Relaxed structures: Ge2Ga2S5

In Ge2Ga2S5, every Ga atom was replaced by Al or In. Each began in the structure of Ge2Ga2S5, and the atoms and the lattice relaxed within its symmetry.

Ge2Al2S5 (P-3m1), relaxed in r2SCAN+rVV10 (VASP):
{"group": "P-3m1", "cell": {"a": 3.601, "c": 15.054}, "sites": [["Al", "2c", 0, 0, 0.3239], ["Ge", "2d", "1/3", "2/3", 0.893], ["S", "1a", 0, 0, 0], ["S", "2d", "1/3", "2/3", 0.2162], ["S", "2d", "1/3", "2/3", 0.6056]]}

Ge2In2S5 (P-3m1), relaxed in r2SCAN+rVV10 (VASP):
{"group": "P-3m1", "cell": {"a": 3.813, "c": 15.127}, "sites": [["Ge", "2d", "1/3", "2/3", 0.8981], ["In", "2c", 0, 0, 0.3206], ["S", "1a", 0, 0, 0], ["S", "2d", "1/3", "2/3", 0.2025], ["S", "2d", "1/3", "2/3", 0.5993]]}

Ge2In2S5 (P-3m1), relaxed in rev-vdW-DF2 (VASP):
{"group": "P-3m1", "cell": {"a": 3.836, "c": 15.14}, "sites": [["Ge", "2d", "1/3", "2/3", 0.897], ["In", "2c", 0, 0, 0.3227], ["S", "1a", 0, 0, 0], ["S", "2d", "1/3", "2/3", 0.2041], ["S", "2d", "1/3", "2/3", 0.596]]}

Ge2Al2S5 (P-3m1), held on the lattice of Ge2Ga2S5, relaxed in r2SCAN+rVV10 (VASP):
{"group": "P-3m1", "cell": {"a": 3.63, "c": 14.969}, "sites": [["Al", "2c", 0, 0, 0.324], ["Ge", "2d", "1/3", "2/3", 0.8932], ["S", "1a", 0, 0, 0], ["S", "2d", "1/3", "2/3", 0.2158], ["S", "2d", "1/3", "2/3", 0.606]]}

Ge2Al2S5 (P-3m1), held on the lattice of Ge2Ga2S5, relaxed in rev-vdW-DF2 (VASP):
{"group": "P-3m1", "cell": {"a": 3.657, "c": 15.004}, "sites": [["Al", "2c", 0, 0, 0.3256], ["Ge", "2d", "1/3", "2/3", 0.8922], ["S", "1a", 0, 0, 0], ["S", "2d", "1/3", "2/3", 0.2179], ["S", "2d", "1/3", "2/3", 0.6036]]}
